Relaxed structures from a DFT study of Mo on Y's site in Y2O3 (Ia-3)

They can include metastable forms and reference structures, such as a clean host or a free molecule. Learned potentials proposed many of the starting structures, and made any amorphous part.

A periodic cell (MoO96Y63, charge +2, atomic moments summing to 1 μB), relaxed in r2SCAN:
160
Lattice="-10.6087 -10.6087 0 -10.6087 0 -10.6087 0 -10.6087 -10.6087" pbc="T T T"
O -11.936 -11.87 -20.379
O -14.858 -14.403 -19.851
O -17.305 -16.962 -19.728
Y -13.602 -15.901 -18.565
Y -12.898 -10.63 -18.564
Y -15.921 -13.262 -18.224
Y -10.566 -7.953 -18.217
O -17.298 -14.866 -17.403
O -11.654 -12.102 -17.35
O -14.519 -11.645 -17.427
O -9.229 -9.578 -17.403
O -16.962 -19.728 -17.305
O -14.866 -17.403 -17.298
O -19.728 -17.305 -16.962
O -14.427 -14.532 -16.963
O -12.108 -9.234 -17.035
Y -13.262 -18.224 -15.92
Y -15.915 -15.915 -15.915
Y -18.565 -13.602 -15.901
Y -13.265 -12.925 -15.919
Y -10.607 -10.612 -15.908
Y -7.948 -8.302 -15.899
O -14.403 -19.851 -14.858
O -17.403 -17.297 -14.866
O -12.11 -14.544 -14.873
O -9.126 -11.987 -14.876
O -14.416 -9.234 -14.876
O -11.645 -17.427 -14.519
O -16.963 -14.427 -14.532
O -14.873 -12.11 -14.544
O -9.572 -9.121 -14.541
O -11.652 -6.802 -14.542
O -14.532 -16.963 -14.427
O -19.851 -14.858 -14.403
O -9.235 -14.876 -14.415
O -11.992 -11.655 -14.443
O -6.676 -9.566 -14.416
Y -15.901 -18.565 -13.602
Y -10.613 -13.264 -13.606
Y -18.224 -15.92 -13.262
Y -12.925 -15.919 -13.265
Y -3.001 -10.652 -13.265
Y -13.606 -10.613 -13.264
Y -8.303 -10.611 -13.259
Y -12.915 -5.318 -13.269
Y -10.63 -18.564 -12.898
Y -15.919 -13.265 -12.925
Y -5.319 -13.269 -12.915
Y -10.607 -7.959 -12.914
O -9.234 -17.035 -12.108
O -14.544 -14.873 -12.11
O -17.35 -11.653 -12.102
O -6.676 -11.645 -12.097
O -11.989 -9.566 -12.106
O -9.231 -6.342 -12.091
O -11.655 -14.443 -11.992
O -9.567 -12.106 -11.989
O -14.876 -9.126 -11.987
O -4.183 -9.109 -11.983
O -6.341 -6.802 -11.983
O -11.639 -3.814 -11.988
O -11.87 -20.379 -11.935
O -20.378 -11.936 -11.871
O -12.102 -17.35 -11.654
O -6.802 -14.542 -11.652
O -14.443 -11.992 -11.655
O -9.112 -9.228 -11.651
O -17.427 -14.519 -11.645
O -3.815 -11.988 -11.639
O -12.097 -6.676 -11.645
Y -13.265 -3.001 -10.652
Y -7.953 -18.217 -10.566
Y -10.612 -15.908 -10.607
Y -13.264 -13.606 -10.612
Y -18.564 -12.897 -10.63
Y -7.959 -12.914 -10.607
Y -15.908 -10.607 -10.612
Y -10.609 -10.609 -10.609
Y -5.31 -10.61 -10.606
Y -13.259 -8.303 -10.611
Y -2.654 -8.32 -10.588
Y -7.954 -7.612 -10.605
Y -10.605 -5.31 -10.61
Y -5.305 -5.304 -10.609
O -9.121 -14.541 -9.572
O -12.106 -11.989 -9.566
O -17.403 -9.229 -9.578
O -6.775 -9.226 -9.562
O -14.416 -6.675 -9.566
O -3.79 -6.699 -9.573
O -9.115 -3.867 -9.564
O -0.839 -9.282 -9.347
O -9.347 -0.839 -9.282
O -9.578 -17.403 -9.229
O -14.876 -14.415 -9.235
O -17.035 -12.108 -9.234
O -6.342 -12.091 -9.231
O -11.651 -9.112 -9.228
O -9.563 -6.774 -9.226
O -11.987 -14.876 -9.126
O -9.229 -11.651 -9.112
O -14.541 -9.572 -9.121
O -3.868 -9.564 -9.115
O -6.674 -6.345 -9.108
O -11.983 -4.182 -9.109
Y -10.611 -13.259 -8.303
Y -5.299 -7.952 -8.293
Y -15.899 -7.949 -8.303
Y -10.587 -2.653 -8.32
Y -18.217 -10.566 -7.953
Y -12.914 -10.607 -7.959
Y -7.612 -10.605 -7.954
Y -8.293 -5.299 -7.953
Y -2.994 -5.297 -7.955
Y -8.303 -15.899 -7.949
Y -10.605 -7.954 -7.612
Y -5.317 -2.653 -7.615
O -14.542 -11.652 -6.802
O -9.226 -9.562 -6.775
O -1.366 -6.36 -6.815
O -11.983 -6.341 -6.802
O -6.686 -4.255 -6.791
O -9.566 -14.416 -6.675
O -11.645 -12.097 -6.676
O -6.345 -9.108 -6.673
O -4.255 -6.791 -6.686
O -9.572 -3.79 -6.699
O -3.815 -3.92 -6.351
O -6.814 -1.366 -6.36
O -6.802 -11.983 -6.342
O -12.091 -9.231 -6.341
O -9.108 -6.673 -6.345
Y -13.269 -12.915 -5.319
Y -10.61 -10.605 -5.31
Y -5.305 -10.609 -5.304
Y -7.953 -8.293 -5.299
Y -2.653 -7.615 -5.316
Y -10.609 -5.304 -5.304
Y -5.303 -5.302 -5.302
Y 0 -5.304 -5.304
Y -7.955 -2.994 -5.297
Y -5.304 0 -5.304
O -6.791 -6.686 -4.255
O -1.49 -3.912 -4.256
O -9.109 -11.983 -4.183
O -9.564 -9.116 -3.867
O -6.351 -3.815 -3.92
O -4.256 -1.489 -3.913
O -11.988 -11.639 -3.814
O -6.699 -9.572 -3.79
O -3.92 -6.351 -3.815
Y -10.652 -13.264 -3.001
Y -5.297 -7.955 -2.994
Y -8.32 -10.588 -2.654
Y -7.615 -5.316 -2.653
O -3.913 -4.255 -1.49
O -6.36 -6.814 -1.367
O -9.282 -9.348 -0.839
Y -5.304 -5.304 0
Mo 0 0 0

A periodic cell (MoO48Y31, charge +3), relaxed in HSE06:
80
Lattice="0 0 -10.6087 0 10.6087 0 10.6087 0 0" pbc="T T T"
Y 7.937 2.288 -10.596
Y 2.676 3.019 -10.542
O 9.32 9.375 -9.866
O 3.853 1.393 -9.572
O 6.823 3.908 -9.581
O 1.48 6.759 -9.569
O 9.864 1.287 -9.379
O 6.354 6.813 -9.252
O 1.232 9.863 -9.323
O 1.039 3.854 -9.218
O 4.167 9.126 -9.235
O 6.758 1.043 -9.129
O 3.921 4.259 -9.114
O 9.231 6.44 -9.128
Y 5.332 2.671 -8.292
Y 0.013 7.939 -8.323
Y 7.616 5.325 -7.956
Y 3.018 0.068 -7.934
Y 2.318 5.333 -7.94
Y 8.319 10.593 -7.941
Y 0.068 2.677 -7.591
Y 5.282 7.952 -7.621
O 1.392 1.04 -6.757
O 9.248 4.254 -6.815
O 3.914 6.366 -6.783
O 9.564 9.126 -6.762
O 6.699 9.577 -6.828
O 4.258 1.497 -6.689
O 6.365 3.828 -6.697
O 1.029 6.824 -6.703
O 9.124 1.376 -6.443
O 1.496 3.922 -6.352
O 6.779 6.694 -6.369
O 3.795 9.249 -6.357
Y 5.304 0 -5.307
Y 10.608 -0.001 -5.307
Y 2.67 2.318 -5.278
Y 7.951 2.991 -5.328
Y -0.001 5.304 -5.307
Y 5.303 5.304 -5.307
Y 2.654 7.617 -5.287
Y 7.936 8.29 -5.335
O 6.812 1.359 -4.257
O 9.111 6.686 -4.262
O 3.828 3.914 -4.245
O 1.482 9.232 -4.171
O 1.041 1.482 -3.851
O 9.577 3.784 -3.911
O 4.241 6.78 -3.917
O 6.347 9.111 -3.925
O 9.214 9.569 -3.857
O 3.908 1.03 -3.787
O 6.693 4.242 -3.831
O 1.358 6.355 -3.798
Y 5.324 2.656 -2.994
Y 10.539 7.932 -3.021
Y 2.288 0.014 -2.674
Y 2.989 5.283 -2.659
Y 8.289 5.276 -2.674
Y 7.588 10.539 -2.679
Y 10.593 2.671 -2.292
Y 5.275 7.937 -2.321
O 1.375 4.168 -1.486
O 6.685 6.348 -1.5
O 3.848 9.566 -1.484
O 6.439 1.483 -1.379
O 4.253 3.796 -1.362
O 9.568 6.754 -1.396
O 9.375 0.741 -1.29
O 0.746 9.321 -1.235
O 9.125 3.848 -1.046
O 3.782 6.699 -1.034
O 6.753 9.215 -1.043
O 1.285 1.232 -0.745
Y 7.931 7.589 -0.072
Y 5.304 -0.001 -0.003
Mo 10.607 0.001 -0.002
Y 5.303 5.305 -0.002
Y 10.607 5.304 -0.002
Y 2.669 8.319 -0.017

A periodic cell (MoO48Y31, charge +2, net moment 1 μB), relaxed in HSE06:
80
Lattice="0 0 -10.6087 0 10.6087 0 10.6087 0 0" pbc="T T T"
Y 7.954 2.279 -10.594
Y 2.659 3.006 -10.559
O 9.289 9.352 -9.783
O 3.841 1.389 -9.574
O 6.821 3.913 -9.574
O 1.484 6.741 -9.572
O 9.78 1.318 -9.355
O 1.255 9.781 -9.293
O 1.036 3.843 -9.222
O 6.354 6.814 -9.248
O 4.183 9.124 -9.236
O 6.74 1.039 -9.126
O 3.919 4.257 -9.117
O 9.232 6.424 -9.127
Y 5.326 2.665 -8.3
Y 0.016 7.956 -8.332
Y 3.006 0.052 -7.952
Y 7.614 5.323 -7.957
Y 8.328 10.59 -7.958
Y 2.311 5.327 -7.946
Y 0.051 2.659 -7.605
Y 5.284 7.955 -7.618
O 1.388 1.037 -6.768
O 9.244 4.252 -6.818
O 3.915 6.361 -6.787
O 6.694 9.572 -6.824
O 4.256 1.494 -6.691
O 6.36 3.824 -6.695
O 1.036 6.822 -6.698
O 9.569 9.123 -6.744
O 9.123 1.375 -6.427
O 1.493 3.92 -6.354
O 6.783 6.692 -6.363
O 3.792 9.245 -6.358
Y 5.303 -0.001 -5.306
Y 10.607 0 -5.307
Y 2.664 2.311 -5.284
Y 7.954 2.993 -5.325
Y 5.303 5.304 -5.307
Y 10.607 5.305 -5.307
Y 2.653 7.615 -5.288
Y 7.942 8.296 -5.33
O 6.813 1.362 -4.256
O 3.823 3.916 -4.25
O 9.113 6.688 -4.259
O 1.483 9.233 -4.188
O 1.038 1.485 -3.87
O 9.571 3.787 -3.916
O 4.247 6.784 -3.919
O 6.351 9.114 -3.923
O 3.911 1.037 -3.789
O 6.691 4.248 -3.827
O 1.362 6.355 -3.797
O 9.219 9.57 -3.845
Y 5.322 2.653 -2.996
Y 10.556 7.949 -3.008
Y 2.279 0.016 -2.655
Y 2.992 5.286 -2.656
Y 8.296 5.281 -2.667
Y 7.601 10.557 -2.662
Y 10.589 2.652 -2.283
Y 5.28 7.943 -2.314
O 1.374 4.183 -1.488
O 6.687 6.352 -1.497
O 3.867 9.57 -1.487
O 6.423 1.484 -1.378
O 4.252 3.793 -1.366
O 9.569 6.766 -1.391
O 9.352 0.827 -1.32
O 0.827 9.29 -1.259
O 9.122 3.867 -1.041
O 3.786 6.696 -1.039
O 6.765 9.22 -1.04
O 1.317 1.256 -0.83
Y 7.948 7.602 -0.054
Y 5.303 0 -0.002
Mo 10.608 0 -0.002
Y -0.001 5.304 -0.003
Y 5.303 5.304 -0.003
Y 2.651 8.329 -0.021

A periodic cell (MoO48Y31, charge +1, net moment 2 μB), relaxed in HSE06:
80
Lattice="0 0 -10.6087 0 10.6087 0 10.6087 0 0" pbc="T T T"
Y 7.971 2.273 -10.584
Y 2.646 2.994 -10.57
O 9.245 9.337 -9.738
O 3.837 1.388 -9.57
O 6.813 3.919 -9.566
O 1.485 6.728 -9.572
O 9.677 1.396 -9.294
O 1.291 9.732 -9.272
O 1.041 3.844 -9.223
O 6.356 6.814 -9.246
O 4.2 9.128 -9.235
O 6.713 1.041 -9.119
O 3.919 4.257 -9.119
O 9.233 6.413 -9.128
Y 5.319 2.663 -8.3
Y 0.017 7.979 -8.348
Y 2.993 0.04 -7.963
Y 8.338 0 -7.974
Y 2.305 5.323 -7.951
Y 7.615 5.322 -7.96
Y 0.028 2.646 -7.62
Y 5.289 7.963 -7.621
O 1.384 1.041 -6.77
O 9.238 4.255 -6.812
O 3.919 6.358 -6.791
O 6.691 9.57 -6.818
O 4.253 1.493 -6.69
O 6.358 3.823 -6.69
O 1.037 6.82 -6.701
O 9.571 9.125 -6.737
O 9.124 1.379 -6.392
O 1.493 3.923 -6.352
O 6.784 6.691 -6.361
O 3.795 9.242 -6.361
Y 5.303 -0.001 -5.306
Y 10.607 0 -5.306
Y 2.657 2.305 -5.286
Y 7.958 2.993 -5.316
Y 5.303 5.303 -5.307
Y 10.607 5.305 -5.307
Y 2.649 7.615 -5.296
Y 7.95 8.303 -5.33
O 6.81 1.366 -4.253
O 3.821 3.917 -4.251
O 9.112 6.685 -4.261
O 1.482 9.23 -4.223
O 1.037 1.484 -3.876
O 9.57 3.789 -3.913
O 4.249 6.784 -3.924
O 6.354 9.113 -3.924
O 3.915 1.039 -3.795
O 6.688 4.251 -3.823
O 1.368 6.352 -3.803
O 9.222 9.566 -3.843
Y 5.319 2.646 -2.993
Y 10.58 7.961 -2.994
Y 2.991 5.288 -2.652
Y 8.301 5.283 -2.662
Y 7.614 10.57 -2.651
Y 2.268 10.606 -2.64
Y 10.587 2.629 -2.267
Y 5.286 7.946 -2.314
O 1.374 4.193 -1.486
O 6.688 6.352 -1.496
O 3.894 9.569 -1.494
O 6.405 1.479 -1.378
O 4.249 3.793 -1.368
O 9.565 6.764 -1.391
O 9.314 0.877 -1.343
O 0.929 9.213 -1.32
O 9.122 3.881 -1.04
O 3.794 6.688 -1.047
O 6.77 9.22 -1.045
O 1.361 1.27 -0.875
Mo 10.608 0 -0.002
Y 0 5.305 -0.003
Y 5.304 5.303 -0.003
Y 7.96 7.614 -0.042
Y 2.635 8.335 -0.032
Y 5.304 10.608 -0.002

A periodic cell (MoO48Y31, net moment 3 μB), relaxed in HSE06:
80
Lattice="0 0 -10.6087 0 10.6087 0 10.6087 0 0" pbc="T T T"
Y 7.984 2.269 -10.598
Y 2.636 2.981 -10.594
O 3.83 1.384 -9.567
O 6.806 3.919 -9.568
O 1.49 6.703 -9.573
O 9.18 9.27 -9.636
O 9.634 1.427 -9.273
O 1.044 3.831 -9.227
O 6.354 6.808 -9.239
O 4.232 9.123 -9.233
O 1.337 9.634 -9.185
O 6.702 1.038 -9.12
O 3.923 4.257 -9.117
O 9.229 6.375 -9.126
Y 5.315 2.654 -8.306
Y 0.011 7.985 -8.342
Y 2.98 0.018 -7.974
Y 2.303 5.316 -7.957
Y 7.615 5.311 -7.965
Y 8.338 10.597 -7.987
Y 0.017 2.637 -7.63
Y 5.295 7.962 -7.619
O 1.383 1.044 -6.78
O 9.236 4.253 -6.81
O 3.921 6.354 -6.794
O 6.688 9.565 -6.811
O 4.256 1.495 -6.687
O 6.353 3.818 -6.689
O 1.042 6.808 -6.691
O 9.569 9.117 -6.706
O 9.123 1.378 -6.377
O 1.494 3.923 -6.354
O 6.79 6.686 -6.358
O 3.8 9.237 -6.358
Y -0.001 -0.001 -5.307
Y 5.304 0 -5.307
Y 2.653 2.305 -5.294
Y 7.961 2.993 -5.316
Y -0.001 5.304 -5.306
Y 5.303 5.304 -5.307
Y 2.645 7.616 -5.3
Y 7.953 8.303 -5.319
O 6.807 1.372 -4.255
O 3.817 3.923 -4.257
O 9.113 6.684 -4.26
O 1.484 9.23 -4.236
O 1.036 1.49 -3.908
O 9.563 3.8 -3.922
O 4.252 6.791 -3.925
O 6.35 9.114 -3.927
O 3.919 1.042 -3.803
O 6.685 4.253 -3.82
O 1.371 6.355 -3.803
O 9.223 9.564 -3.834
Y 5.31 2.646 -2.995
Y 10.588 7.971 -2.984
Y 8.303 5.293 -2.657
Y 2.269 0.012 -2.627
Y 2.991 5.296 -2.649
Y 7.626 10.59 -2.639
Y 10.596 2.624 -2.272
Y 5.292 7.954 -2.308
O 1.377 4.234 -1.487
O 6.683 6.351 -1.497
O 3.904 9.57 -1.494
O 9.269 0.975 -1.43
O 6.375 1.485 -1.38
O 4.252 3.801 -1.374
O 9.563 6.777 -1.387
O 0.973 9.181 -1.341
O 1.426 1.337 -0.977
O 9.116 3.905 -1.041
O 3.799 6.689 -1.047
O 6.776 9.224 -1.046
Y 5.303 0 -0.003
Mo 10.607 0 -0.003
Y 5.303 5.304 -0.002
Y 10.607 5.304 -0.002
Y 7.971 7.627 -0.021
Y 2.623 8.339 -0.015

A periodic cell (MoO48Y31, charge -1, net moment 2 μB), relaxed in HSE06:
80
Lattice="0 0 -10.6087 0 10.6087 0 10.6087 0 0" pbc="T T T"
Y 7.982 2.28 -10.606
Y 2.573 2.929 -10.552
Mo 0.084 0.085 -10.526
O 3.888 1.39 -9.598
O 6.796 3.926 -9.569
O 1.487 6.694 -9.578
O 9.178 9.273 -9.59
O 9.533 1.469 -9.25
O 1.012 3.889 -9.221
O 6.347 6.814 -9.239
O 4.239 9.132 -9.242
O 6.693 1.033 -9.123
O 3.911 4.252 -9.107
O 9.219 6.375 -9.133
O 1.359 9.534 -9.142
Y 5.313 2.649 -8.316
Y 0.003 7.981 -8.331
Y 2.928 0.059 -8.037
Y 2.294 5.314 -7.962
Y 7.617 5.31 -7.967
Y 8.328 10.599 -7.99
Y 0.058 2.575 -7.681
Y 5.282 7.978 -7.621
O 9.236 4.256 -6.816
O 3.92 6.358 -6.794
O 6.682 9.564 -6.807
O 1.388 1.013 -6.723
O 4.251 1.504 -6.699
O 6.357 3.818 -6.69
O 1.041 6.796 -6.685
O 9.56 9.111 -6.686
O 9.132 1.368 -6.37
O 1.503 3.911 -6.359
O 6.786 6.685 -6.354
O 3.794 9.238 -6.356
Y 5.293 0.001 -5.322
Y 2.647 2.294 -5.296
Y 7.976 2.99 -5.329
Y 0 5.289 -5.317
Y 5.299 5.301 -5.311
Y 2.642 7.617 -5.302
Y 7.952 8.301 -5.313
Y -0.001 10.605 -5.3
O 6.813 1.372 -4.263
O 3.817 3.92 -4.253
O 9.116 6.683 -4.262
O 1.477 9.219 -4.235
O 1.031 1.488 -3.916
O 9.562 3.804 -3.928
O 4.255 6.787 -3.925
O 6.349 9.117 -3.929
O 3.925 1.041 -3.814
O 6.684 4.256 -3.824
O 1.371 6.348 -3.797
O 9.224 9.558 -3.82
Y 5.308 2.642 -2.994
Y 10.598 7.979 -2.968
Y 8.3 5.299 -2.658
Y 2.279 0.005 -2.629
Y 2.988 5.281 -2.635
Y 7.643 10.599 -2.632
Y 10.599 2.622 -2.281
Y 5.298 7.953 -2.31
O 1.368 4.241 -1.478
O 6.682 6.349 -1.494
O 3.924 9.56 -1.501
O 9.272 1.022 -1.432
O 6.376 1.478 -1.391
O 4.255 3.795 -1.373
O 9.557 6.792 -1.385
O 1.02 9.179 -1.338
O 1.468 1.36 -1.077
O 9.109 3.925 -1.051
O 6.791 9.225 -1.054
O 3.803 6.683 -1.049
Y 5.289 5.294 -0.001
Y 10.604 5.31 -0.002
Y 7.978 7.643 -0.011
Y 2.62 8.33 -0.012
Y 5.31 10.607 -0.006

A periodic cell (MoO48Y31, charge +3), relaxed in DD-RSH-CAM:
80
Lattice="0 0 -10.6087 0 10.6087 0 10.6087 0 0" pbc="T T T"
Y 7.928 2.289 -10.6
Y 2.679 3.026 -10.537
O 9.337 9.373 -9.867
O 3.86 1.397 -9.568
O 6.817 3.906 -9.574
O 1.475 6.767 -9.568
O 9.865 1.27 -9.377
O 1.233 9.864 -9.34
O 1.042 3.861 -9.214
O 6.355 6.805 -9.248
O 4.163 9.133 -9.231
O 6.767 1.043 -9.136
O 3.918 4.258 -9.119
O 9.227 6.443 -9.137
Y 5.332 2.67 -8.298
Y 0.01 7.93 -8.324
Y 7.612 5.328 -7.952
Y 3.024 0.073 -7.932
Y 2.311 5.333 -7.941
Y 8.319 10.597 -7.932
Y 0.073 2.68 -7.585
Y 5.28 7.95 -7.615
O 9.245 4.252 -6.808
O 3.907 6.366 -6.776
O 9.564 9.133 -6.769
O 6.701 9.572 -6.821
O 1.396 1.043 -6.749
O 4.257 1.492 -6.692
O 6.365 3.835 -6.703
O 1.036 6.818 -6.705
O 9.133 1.38 -6.447
O 1.491 3.919 -6.353
O 6.772 6.699 -6.369
O 3.801 9.246 -6.36
Y 5.303 0 -5.307
Y 10.607 0 -5.307
Y 2.67 2.313 -5.278
Y 7.948 2.996 -5.33
Y 5.303 5.304 -5.307
Y 10.607 5.305 -5.307
Y 2.658 7.613 -5.283
Y 7.937 8.295 -5.336
O 6.804 1.363 -4.255
O 9.115 6.689 -4.26
O 3.834 3.908 -4.244
O 1.473 9.228 -4.168
O 9.571 3.791 -3.909
O 4.241 6.773 -3.911
O 6.35 9.116 -3.922
O 9.21 9.565 -3.864
O 3.905 1.036 -3.793
O 1.043 1.475 -3.843
O 6.699 4.242 -3.838
O 1.362 6.356 -3.805
Y 5.327 2.659 -2.998
Y 10.534 7.929 -3.028
Y 2.287 0.009 -2.681
Y 2.995 5.281 -2.661
Y 8.294 5.275 -2.673
Y 7.581 10.535 -2.683
Y 10.597 2.679 -2.292
Y 5.274 7.938 -2.316
O 1.379 4.164 -1.478
O 6.688 6.351 -1.495
O 3.841 9.565 -1.478
O 6.443 1.474 -1.383
O 4.251 3.802 -1.366
O 9.564 6.746 -1.4
O 9.372 0.74 -1.272
O 0.743 9.338 -1.237
O 9.132 3.841 -1.046
O 3.79 6.703 -1.039
O 6.746 9.211 -1.046
O 1.268 1.234 -0.743
Y 7.928 7.583 -0.076
Y 5.303 -0.001 -0.002
Mo 10.607 0.001 -0.002
Y -0.001 5.304 -0.002
Y 5.303 5.304 -0.003
Y 2.676 8.321 -0.015

A periodic cell (MoO48Y31, charge +2, net moment 1 μB), relaxed in DD-RSH-CAM:
80
Lattice="0 0 -10.6087 0 10.6087 0 10.6087 0 0" pbc="T T T"
Y 7.959 2.269 -10.596
Y 2.659 3.007 -10.555
O 9.303 9.353 -9.79
O 3.855 1.395 -9.567
O 6.814 3.906 -9.573
O 1.478 6.747 -9.569
O 9.787 1.304 -9.356
O 1.254 9.788 -9.307
O 1.043 3.855 -9.216
O 6.358 6.806 -9.245
O 4.178 9.133 -9.232
O 6.746 1.041 -9.132
O 3.916 4.254 -9.123
O 9.228 6.429 -9.136
Y 5.329 2.666 -8.301
Y 0.014 7.959 -8.342
Y 3.006 0.056 -7.951
Y 7.613 5.321 -7.96
Y 8.339 10.594 -7.962
Y 2.308 5.329 -7.945
Y 0.055 2.66 -7.604
Y 5.285 7.956 -7.616
O 1.394 1.044 -6.756
O 9.242 4.25 -6.808
O 3.912 6.365 -6.779
O 6.701 9.57 -6.819
O 4.253 1.489 -6.694
O 6.364 3.832 -6.698
O 1.037 6.815 -6.705
O 9.565 9.128 -6.75
O 9.133 1.379 -6.432
O 1.488 3.917 -6.357
O 6.776 6.695 -6.368
O 3.802 9.243 -6.361
Y 5.304 0 -5.307
Y 2.665 2.309 -5.281
Y 7.955 2.994 -5.325
Y -0.001 5.304 -5.306
Y 5.303 5.305 -5.307
Y 2.65 7.613 -5.29
Y 7.941 8.299 -5.332
Y -0.001 10.608 -5.307
O 6.805 1.366 -4.252
O 9.119 6.691 -4.258
O 3.831 3.913 -4.246
O 1.475 9.229 -4.181
O 1.04 1.48 -3.864
O 9.569 3.792 -3.909
O 4.242 6.777 -3.916
O 6.352 9.12 -3.92
O 9.213 9.565 -3.858
O 3.905 1.038 -3.796
O 6.694 4.243 -3.834
O 1.365 6.359 -3.805
Y 5.32 2.651 -2.997
Y 10.55 7.949 -3.01
Y 2.267 0.015 -2.652
Y 2.993 5.285 -2.655
Y 8.298 5.279 -2.669
Y 7.6 10.551 -2.662
Y 10.593 2.65 -2.271
Y 5.278 7.942 -2.312
O 1.378 4.179 -1.477
O 6.69 6.353 -1.491
O 3.86 9.566 -1.483
O 6.429 1.475 -1.382
O 4.249 3.803 -1.368
O 9.564 6.753 -1.397
O 9.352 0.82 -1.307
O 0.821 9.303 -1.259
O 9.127 3.861 -1.045
O 3.791 6.702 -1.042
O 6.752 9.213 -1.046
O 1.303 1.255 -0.823
Y 7.948 7.6 -0.059
Y 5.303 -0.001 -0.003
Mo 10.607 0 -0.003
Y 5.303 5.305 -0.002
Y 10.607 5.304 -0.002
Y 2.648 8.34 -0.017

A periodic cell (MoO48Y31, charge +1, net moment 2 μB), relaxed in DD-RSH-CAM:
80
Lattice="0 0 -10.6087 0 10.6087 0 10.6087 0 0" pbc="T T T"
Y 7.972 2.268 -10.587
Y 2.646 2.998 -10.567
O 9.257 9.338 -9.741
O 3.845 1.393 -9.566
O 6.807 3.915 -9.564
O 1.478 6.734 -9.569
O 9.682 1.383 -9.295
O 1.291 9.736 -9.283
O 1.044 3.852 -9.218
O 6.358 6.806 -9.243
O 4.196 9.136 -9.232
O 6.72 1.043 -9.126
O 3.917 4.255 -9.124
O 9.229 6.416 -9.136
Y 0.014 7.979 -8.353
Y 5.322 2.663 -8.303
Y 2.997 0.042 -7.963
Y 8.344 0.001 -7.974
Y 2.303 5.324 -7.95
Y 7.611 5.322 -7.961
Y 0.03 2.647 -7.616
Y 5.289 7.963 -7.618
O 1.389 1.044 -6.762
O 9.234 4.253 -6.804
O 3.915 6.361 -6.784
O 6.695 9.568 -6.812
O 4.252 1.488 -6.693
O 6.361 3.829 -6.694
O 1.04 6.813 -6.706
O 9.569 9.131 -6.742
O 9.131 1.382 -6.396
O 1.487 3.92 -6.354
O 6.777 6.694 -6.364
O 3.803 9.238 -6.363
Y 10.606 0.001 -5.305
Y 2.659 2.303 -5.285
Y 7.959 2.996 -5.315
Y 5.302 5.303 -5.308
Y 10.606 5.305 -5.308
Y 2.648 7.611 -5.296
Y 7.949 8.306 -5.331
Y 5.302 10.607 -5.306
O 6.802 1.369 -4.252
O 9.118 6.689 -4.258
O 3.827 3.914 -4.247
O 1.474 9.226 -4.219
O 1.04 1.478 -3.871
O 9.568 3.797 -3.909
O 4.247 6.777 -3.92
O 6.356 9.119 -3.921
O 3.91 1.042 -3.8
O 6.691 4.248 -3.831
O 1.372 6.353 -3.81
O 9.217 9.562 -3.85
Y 5.319 2.646 -2.996
Y 10.579 7.96 -2.998
Y 2.995 5.289 -2.651
Y 8.303 5.282 -2.663
Y 7.61 10.568 -2.652
Y 2.262 10.605 -2.641
Y 10.589 2.628 -2.262
Y 5.283 7.946 -2.311
O 1.377 4.189 -1.479
O 6.69 6.355 -1.491
O 3.887 9.567 -1.486
O 6.408 1.471 -1.381
O 4.247 3.8 -1.372
O 9.561 6.757 -1.396
O 9.315 0.872 -1.331
O 0.924 9.226 -1.318
O 9.129 3.876 -1.043
O 3.8 6.693 -1.048
O 6.762 9.215 -1.049
O 1.349 1.27 -0.872
Mo -0.001 0.001 -0.002
Y 0 5.305 -0.004
Y 5.304 5.303 -0.004
Y 7.96 7.611 -0.044
Y 2.633 8.34 -0.029
Y 5.304 10.607 -0.001

A periodic cell (MoO48Y31, net moment 3 μB), relaxed in DD-RSH-CAM:
80
Lattice="0 0 -10.6087 0 10.6087 0 10.6087 0 0" pbc="T T T"
Y 7.984 2.264 -10.598
Y 2.636 2.986 -10.593
O 3.838 1.389 -9.564
O 6.799 3.914 -9.565
O 1.482 6.709 -9.57
O 9.188 9.265 -9.633
O 9.631 1.419 -9.268
O 1.046 3.839 -9.222
O 6.357 6.8 -9.234
O 4.229 9.131 -9.228
O 1.342 9.631 -9.192
O 6.707 1.041 -9.128
O 3.917 4.254 -9.124
O 9.224 6.378 -9.134
Y 5.315 2.654 -8.311
Y 0.011 7.985 -8.347
Y 2.985 0.018 -7.974
Y 2.298 5.316 -7.957
Y 7.61 5.311 -7.965
Y 8.343 10.597 -7.987
Y 0.017 2.637 -7.625
Y 5.296 7.962 -7.613
O 1.388 1.047 -6.772
O 9.23 4.25 -6.802
O 3.916 6.357 -6.786
O 6.693 9.562 -6.803
O 4.253 1.487 -6.692
O 6.356 3.825 -6.694
O 1.045 6.8 -6.697
O 9.566 9.125 -6.711
O 9.131 1.383 -6.38
O 1.486 3.918 -6.357
O 6.782 6.691 -6.361
O 3.807 9.231 -6.361
Y -0.001 -0.001 -5.307
Y 5.304 0 -5.307
Y 2.653 2.299 -5.294
Y 7.961 2.998 -5.316
Y -0.001 5.304 -5.306
Y 5.303 5.304 -5.307
Y 2.645 7.61 -5.3
Y 7.953 8.309 -5.319
O 6.799 1.377 -4.252
O 3.825 3.917 -4.254
O 9.121 6.69 -4.257
O 1.476 9.225 -4.233
O 1.039 1.483 -3.902
O 9.56 3.808 -3.917
O 4.25 6.783 -3.92
O 6.353 9.122 -3.922
O 3.913 1.045 -3.811
O 6.69 4.25 -3.828
O 1.376 6.359 -3.811
O 9.218 9.561 -3.842
Y 5.31 2.646 -3
Y 10.588 7.971 -2.989
Y 8.308 5.293 -2.657
Y 2.263 0.012 -2.627
Y 2.996 5.296 -2.649
Y 7.621 10.59 -2.639
Y 10.596 2.624 -2.267
Y 5.292 7.954 -2.302
O 1.382 4.231 -1.479
O 6.688 6.354 -1.489
O 3.899 9.567 -1.486
O 9.264 0.978 -1.422
O 6.377 1.477 -1.386
O 4.249 3.809 -1.38
O 9.56 6.769 -1.392
O 0.976 9.189 -1.346
O 1.418 1.343 -0.98
O 9.124 3.899 -1.044
O 3.807 6.694 -1.049
O 6.768 9.219 -1.049
Y 5.303 0 -0.003
Mo 10.607 0 -0.003
Y 5.303 5.304 -0.002
Y 10.607 5.304 -0.002
Y 7.971 7.621 -0.021
Y 2.623 8.344 -0.015
